Relaxed structures: In6PAs5

One point defect at a time was put into In6PAs5: As vacancy (site 2 of 5); As vacancy (site 4 of 5); In vacancy (site 1 of 6). The perfect cell has 36 atoms. Its lattice was held, and the atoms relaxed.

A neutral As vacancy (site 2 of 5) in In6PAs5 (P3m1), 36-atom cell, spin-polarized, relaxed in r2SCAN:
{"group": "P31m", "cell": {"a": 7.44, "c": 21.036}, "sites": [["As", "1a", 0, 0, 0.3351], ["As", "2b", "1/3", "2/3", 0.3348], ["As", "2b", "1/3", "2/3", 0.829], ["As", "3c", 0, 0.3367, 0.1642], ["As", "3c", 0, 0.6651, 0.5055], ["As", "3c", 0, 0.6735, 0.9935], ["In", "1a", 0, 0, 0.4625], ["In", "1a", 0, 0, 0.9399], ["In", "2b", "1/3", "2/3", 0.4615], ["In", "2b", "1/3", "2/3", 0.9537], ["In", "3c", 0, 0.3006, 0.7955], ["In", "3c", 0, 0.3335, 0.2912], ["In", "3c", 0, 0.6655, 0.6326], ["In", "3c", 0, 0.6721, 0.1204], ["P", "3c", 0, 0.3284, 0.6717]]}

A neutral As vacancy (site 2 of 5) in In6PAs5 (P3m1), 36-atom cell, spin-polarized, relaxed in PBEsol:
{"group": "P31m", "cell": {"a": 7.413, "c": 20.974}, "sites": [["As", "1a", 0, 0, 0.3351], ["As", "2b", "1/3", "2/3", 0.3349], ["As", "2b", "1/3", "2/3", 0.8302], ["As", "3c", 0, 0.3379, 0.1639], ["As", "3c", 0, 0.6651, 0.506], ["As", "3c", 0, 0.6776, 0.9928], ["In", "1a", 0, 0, 0.4626], ["In", "1a", 0, 0, 0.9339], ["In", "2b", "1/3", "2/3", 0.4616], ["In", "2b", "1/3", "2/3", 0.9552], ["In", "3c", 0, 0.3015, 0.7958], ["In", "3c", 0, 0.3337, 0.2909], ["In", "3c", 0, 0.6656, 0.6332], ["In", "3c", 0, 0.6737, 0.1198], ["P", "3c", 0, 0.3283, 0.6723]]}

A neutral As vacancy (site 4 of 5) in In6PAs5 (P3m1), 36-atom cell, spin-polarized, relaxed in r2SCAN:
{"group": "P31m", "cell": {"a": 7.44, "c": 21.036}, "sites": [["As", "1a", 0, 0, 0.8307], ["As", "2b", "1/3", "2/3", 0.3331], ["As", "2b", "1/3", "2/3", 0.8305], ["As", "3c", 0, 0.3294, 0.1727], ["As", "3c", 0, 0.6653, 0.0013], ["As", "3c", 0, 0.674, 0.4975], ["In", "1a", 0, 0, 0.443], ["In", "1a", 0, 0, 0.958], ["In", "2b", "1/3", "2/3", 0.4579], ["In", "2b", "1/3", "2/3", 0.9572], ["In", "3c", 0, 0.2987, 0.3007], ["In", "3c", 0, 0.3337, 0.7866], ["In", "3c", 0, 0.6665, 0.1284], ["In", "3c", 0, 0.6715, 0.6245], ["P", "3c", 0, 0.3361, 0.6636]]}

A neutral As vacancy (site 4 of 5) in In6PAs5 (P3m1), 36-atom cell, spin-polarized, relaxed in PBEsol:
{"group": "P31m", "cell": {"a": 7.413, "c": 20.974}, "sites": [["As", "1a", 0, 0, 0.8305], ["As", "2b", "1/3", "2/3", 0.3336], ["As", "2b", "1/3", "2/3", 0.8304], ["As", "3c", 0, 0.3299, 0.1731], ["As", "3c", 0, 0.6652, 0.0014], ["As", "3c", 0, 0.6756, 0.4974], ["In", "1a", 0, 0, 0.4408], ["In", "1a", 0, 0, 0.9579], ["In", "2b", "1/3", "2/3", 0.4585], ["In", "2b", "1/3", "2/3", 0.9571], ["In", "3c", 0, 0.2968, 0.3008], ["In", "3c", 0, 0.3338, 0.7863], ["In", "3c", 0, 0.6674, 0.1284], ["In", "3c", 0, 0.6722, 0.6246], ["P", "3c", 0, 0.3366, 0.6634]]}

A neutral In vacancy (site 1 of 6) in In6PAs5 (P3m1), 36-atom cell, relaxed in r2SCAN:
{"group": "P31m", "cell": {"a": 7.44, "c": 21.036}, "sites": [["As", "1a", 0, 0, 0.3334], ["As", "1a", 0, 0, 0.8481], ["As", "2b", "1/3", "2/3", 0.3339], ["As", "2b", "1/3", "2/3", 0.832], ["As", "3c", 0, 0.3339, 0.1633], ["As", "3c", 0, 0.6664, 0.5041], ["As", "3c", 0, 0.6997, 0.992], ["In", "1a", 0, 0, 0.4604], ["In", "2b", "1/3", "2/3", 0.4604], ["In", "2b", "1/3", "2/3", 0.9585], ["In", "3c", 0, 0.3207, 0.7936], ["In", "3c", 0, 0.3342, 0.2896], ["In", "3c", 0, 0.6664, 0.6314], ["In", "3c", 0, 0.6686, 0.1174], ["P", "3c", 0, 0.3316, 0.6696]]}

A neutral In vacancy (site 1 of 6) in In6PAs5 (P3m1), 36-atom cell, relaxed in PBEsol:
{"group": "P31m", "cell": {"a": 7.413, "c": 20.974}, "sites": [["As", "1a", 0, 0, 0.3329], ["As", "1a", 0, 0, 0.855], ["As", "2b", "1/3", "2/3", 0.3335], ["As", "2b", "1/3", "2/3", 0.8326], ["As", "3c", 0, 0.3344, 0.1619], ["As", "3c", 0, 0.6663, 0.5046], ["As", "3c", 0, 0.7087, 0.9897], ["In", "1a", 0, 0, 0.4603], ["In", "2b", "1/3", "2/3", 0.4604], ["In", "2b", "1/3", "2/3", 0.9593], ["In", "3c", 0, 0.3168, 0.7949], ["In", "3c", 0, 0.3344, 0.2885], ["In", "3c", 0, 0.6662, 0.6323], ["In", "3c", 0, 0.6693, 0.1154], ["P", "3c", 0, 0.3311, 0.6709]]}
